Relaxed structures: AuIn2

In AuIn2, a fraction x of the Au atoms was replaced by Cu. Every composition used one cell of 12 atoms with 4 of these sites, and the atoms and the lattice relaxed.

AuIn2 (I4/mcm), relaxed in GAM (VASP):
{"group": "I4/mcm", "cell": {"a": 7.057, "c": 5.788}, "sites": [["Au", "4a", 0, 0, 0.25], ["In", "8h", 0.155, 0.345, 0]]}

AuIn2 (I4/mcm), relaxed in HSE06 (our DFT code):
{"group": "I4/mcm", "cell": {"a": 6.866, "c": 5.668}, "sites": [["Au", "4a", 0, 0, 0.25], ["In", "8h", 0.1538, 0.3462, 0]]}

CuAu3In8 (P422), relaxed in PBEsol (our DFT code):
{"group": "P422", "cell": {"a": 6.769, "c": 5.509}, "sites": [["Au", "1a", 0, 0, 0], ["Au", "1c", 0.5, 0.5, 0], ["Au", "1d", 0.5, 0.5, 0.5], ["Cu", "1b", 0, 0, 0.5], ["In", "8p", 0.15, 0.3399, 0.7448]]}

CuAu3In8 (P422), relaxed in HSE06 (our DFT code):
{"group": "P422", "cell": {"a": 6.835, "c": 5.575}, "sites": [["Au", "1a", 0, 0, 0], ["Au", "1c", 0.5, 0.5, 0], ["Au", "1d", 0.5, 0.5, 0.5], ["Cu", "1b", 0, 0, 0.5], ["In", "8p", 0.1508, 0.3405, 0.746]]}

CuAuIn4 (I422), relaxed in r2SCAN (our DFT code):
{"group": "I422", "cell": {"a": 6.777, "c": 5.462}, "sites": [["Au", "2b", 0, 0, 0.5], ["Cu", "2a", 0, 0, 0], ["In", "8j", 0.1571, 0.3429, 0.25]]}

CuAuIn4 (I422), relaxed in PBEsol (our DFT code):
{"group": "I422", "cell": {"a": 6.731, "c": 5.415}, "sites": [["Au", "2b", 0, 0, 0.5], ["Cu", "2a", 0, 0, 0], ["In", "8j", 0.1569, 0.3431, 0.25]]}

CuAuIn4 (I422), relaxed in GAM (VASP):
{"group": "I422", "cell": {"a": 6.944, "c": 5.573}, "sites": [["Au", "2b", 0, 0, 0.5], ["Cu", "2a", 0, 0, 0], ["In", "8j", 0.158, 0.342, 0.25]]}

CuAuIn4 (I422), relaxed in HSE06 (our DFT code):
{"group": "I422", "cell": {"a": 6.803, "c": 5.491}, "sites": [["Au", "2b", 0, 0, 0.5], ["Cu", "2a", 0, 0, 0], ["In", "8j", 0.157, 0.343, 0.25]]}

Cu3AuIn8 (P422), relaxed in PBEsol (our DFT code):
{"group": "P422", "cell": {"a": 6.656, "c": 5.356}, "sites": [["Au", "1d", 0.5, 0.5, 0.5], ["Cu", "1a", 0, 0, 0], ["Cu", "1b", 0, 0, 0.5], ["Cu", "1c", 0.5, 0.5, 0], ["In", "8p", 0.1542, 0.335, 0.754]]}

Cu3AuIn8 (P422), relaxed in HSE06 (our DFT code):
{"group": "P422", "cell": {"a": 6.743, "c": 5.433}, "sites": [["Au", "1d", 0.5, 0.5, 0.5], ["Cu", "1a", 0, 0, 0], ["Cu", "1b", 0, 0, 0.5], ["Cu", "1c", 0.5, 0.5, 0], ["In", "8p", 0.1549, 0.3357, 0.7533]]}

CuIn2 (I4/mcm), relaxed in r2SCAN (our DFT code):
{"group": "I4/mcm", "cell": {"a": 6.624, "c": 5.344}, "sites": [["Cu", "4a", 0, 0, 0.25], ["In", "8h", 0.1623, 0.3377, 0.5]]}

CuIn2 (I4/mcm), relaxed in GAM (VASP):
{"group": "I4/mcm", "cell": {"a": 6.772, "c": 5.44}, "sites": [["Cu", "4a", 0, 0, 0.25], ["In", "8h", 0.1616, 0.3384, 0.5]]}

CuIn2 (I4/mcm), relaxed in HSE06 (our DFT code):
{"group": "I4/mcm", "cell": {"a": 6.678, "c": 5.382}, "sites": [["Cu", "4a", 0, 0, 0.25], ["In", "8h", 0.1619, 0.3381, 0.5]]}
